Computed properties of NaBiSe2 (Fd-3m)

NaBiSe2 was built from NaBiSe2 (R-3m) by rearranging the Na and Bi atoms into a pattern of space group Fd-3m.

How was it computed?
Quantum ESPRESSO relaxed the cell in PBE, with GBRV 1.5 ultrasoft PBE pseudopotentials, cutoffs of 45 Ry for the orbitals and 360 Ry for the density, and Gaussian smearing of 0.02 eV. That geometry also served for the hybrid HSE06@PBE (GPAW) and r2SCAN (VASP). A copy was also relaxed with the machine-learned potential PET-OMat-S.

Computing times, on virtual CPUs of a shared server
Method | k-points | One run
PBE (Quantum ESPRESSO) | 4×4×4 | 3.5 min on 4 CPUs
r2SCAN (VASP) | 4×4×4 | not given
HSE06@PBE (GPAW) | 2×2×2 | not given
PET-OMat-S | n/a | under 1 s on 1 CPU
One run is the wall time to compute the 16-atom cell from scratch, at fixed geometry with those k-points, plus any analysis of its bands, orbitals and charges, which differs between methods.

Spin-orbit coupling is left out of the properties listed below, though the crystal holds Bi.

What does the calculation predict?
Property | Method and value
Band gap (eV) | PBE gives 1.39, HSE06@PBE gives 1.95, r2SCAN gives 1.73
Formation energy (eV/atom) | PBE gives −0.735, PET-OMat-S gives −0.728
Volume per atom (Å³) | PBE gives 27.49, PET-OMat-S gives 27.51
Bulk modulus (GPa) | PET-OMat-S gives 36

In PBE the gap is indirect; the valence edge is mainly Se p.

What is known of its stability?
At 0 K, PET-OMat-S finds no imaginary vibration at the zone centre.

Where are the atoms?
{"space_group": "Fd-3m (No. 227, origin choice 1)", "abc_angstrom": [12.072, 12.072, 12.072], "angles": [90, 90, 90], "sites": [["Na", "16d", 0.125, 0.125, 0.625], ["Bi", "16c", 0.125, 0.125, 0.125], ["Se", "32e", 0.1283, 0.1283, 0.3717]]}

Na has 6 Se at 3.06 Å; Bi has 6 Se at 2.98 Å.